Relaxed structures: NiAuSn8

Biaxial strain was applied to NiAuSn8 in the (001) plane. Positive strain is tensile. Indices refer to the conventional cell of the ordered crystal (C222). The atoms and the rest of the lattice relaxed, so that the only stress is the imposed one.

NiAuSn8 (C222), +1% biaxial strain in the (001) plane, relaxed in PBEsol (VASP):
{"group": "C222", "cell": {"a": 6.464, "b": 11.542, "c": 6.388}, "sites": [["Au", "2c", 0, 0.5, 0.5], ["Ni", "2a", 0, 0, 0], ["Sn", "8l", 0.1555, 0.127, 0.6816], ["Sn", "8l", 0.1799, 0.3761, 0.1577]]}

NiAuSn8 (C222), +1% biaxial strain in the (001) plane, relaxed in PBE (CP2K):
{"group": "C222", "cell": {"a": 6.62, "b": 11.855, "c": 6.543}, "sites": [["Au", "2c", 0, 0.5, 0.5], ["Ni", "2a", 0, 0, 0], ["Sn", "8l", 0.1572, 0.1265, 0.6815], ["Sn", "8l", 0.1809, 0.3765, 0.1581]]}

NiAuSn8 (C222), +2% biaxial strain in the (001) plane, relaxed in PBEsol (VASP):
{"group": "C222", "cell": {"a": 6.528, "b": 11.656, "c": 6.338}, "sites": [["Au", "2c", 0, 0.5, 0.5], ["Ni", "2a", 0, 0, 0], ["Sn", "8l", 0.1572, 0.1267, 0.6812], ["Sn", "8l", 0.182, 0.3759, 0.1577]]}

NiAuSn8 (C222), +2% biaxial strain in the (001) plane, relaxed in PBE (CP2K):
{"group": "C222", "cell": {"a": 6.686, "b": 11.972, "c": 6.491}, "sites": [["Au", "2c", 0, 0.5, 0.5], ["Ni", "2a", 0, 0, 0], ["Sn", "8l", 0.1589, 0.1261, 0.6811], ["Sn", "8l", 0.183, 0.3763, 0.1581]]}

NiAuSn8 (C222), +3% biaxial strain in the (001) plane, relaxed in PBEsol (VASP):
{"group": "C222", "cell": {"a": 6.592, "b": 11.77, "c": 6.284}, "sites": [["Au", "2c", 0, 0.5, 0.5], ["Ni", "2a", 0, 0, 0], ["Sn", "8l", 0.1588, 0.1265, 0.6809], ["Sn", "8l", 0.1839, 0.3757, 0.1581]]}

NiAuSn8 (C222), +3% biaxial strain in the (001) plane, relaxed in r2SCAN (VASP):
{"group": "C222", "cell": {"a": 6.626, "b": 11.887, "c": 6.317}, "sites": [["Au", "2c", 0, 0.5, 0.5], ["Ni", "2a", 0, 0, 0], ["Sn", "8l", 0.1609, 0.1262, 0.6801], ["Sn", "8l", 0.1872, 0.3757, 0.1568]]}

NiAuSn8 (C222), +3% biaxial strain in the (001) plane, relaxed in PBE (CP2K):
{"group": "C222", "cell": {"a": 6.751, "b": 12.09, "c": 6.411}, "sites": [["Au", "2c", 0, 0.5, 0.5], ["Ni", "2a", 0, 0, 0], ["Sn", "8l", 0.1609, 0.1264, 0.6807], ["Sn", "8l", 0.1855, 0.3758, 0.159]]}

NiAuSn8 (C222), +3% biaxial strain in the (001) plane, other dimensions held, relaxed in PBEsol (VASP):
{"group": "C222", "cell": {"a": 6.592, "b": 11.77, "c": 6.428}, "sites": [["Au", "2c", 0, 0.5, 0.5], ["Ni", "2a", 0, 0, 0], ["Sn", "8l", 0.1576, 0.125, 0.6816], ["Sn", "8l", 0.1828, 0.3773, 0.1572]]}

NiAuSn8 (C222), +3% biaxial strain in the (001) plane, other dimensions held, relaxed in PBE (CP2K):
{"group": "C222", "cell": {"a": 6.751, "b": 12.09, "c": 6.591}, "sites": [["Au", "2c", 0, 0.5, 0.5], ["Ni", "2a", 0, 0, 0], ["Sn", "8l", 0.159, 0.124, 0.6811], ["Sn", "8l", 0.1837, 0.378, 0.157]]}
